Relaxed structures: GaAlNP

In GaAlNP, every P atom was replaced by As or Sb. Each began in the structure of GaAlNP, and the atoms and the lattice relaxed within its symmetry.

GaAlNAs (P-6m2), held on the lattice of GaAlNP, relaxed in PBE (ABINIT):
{"group": "P-6m2", "cell": {"a": 3.727, "c": 5.238}, "sites": [["Al", "1f", "2/3", "1/3", 0.5], ["As", "1e", "2/3", "1/3", 0], ["Ga", "1a", 0, 0, 0], ["N", "1b", 0, 0, 0.5]]}
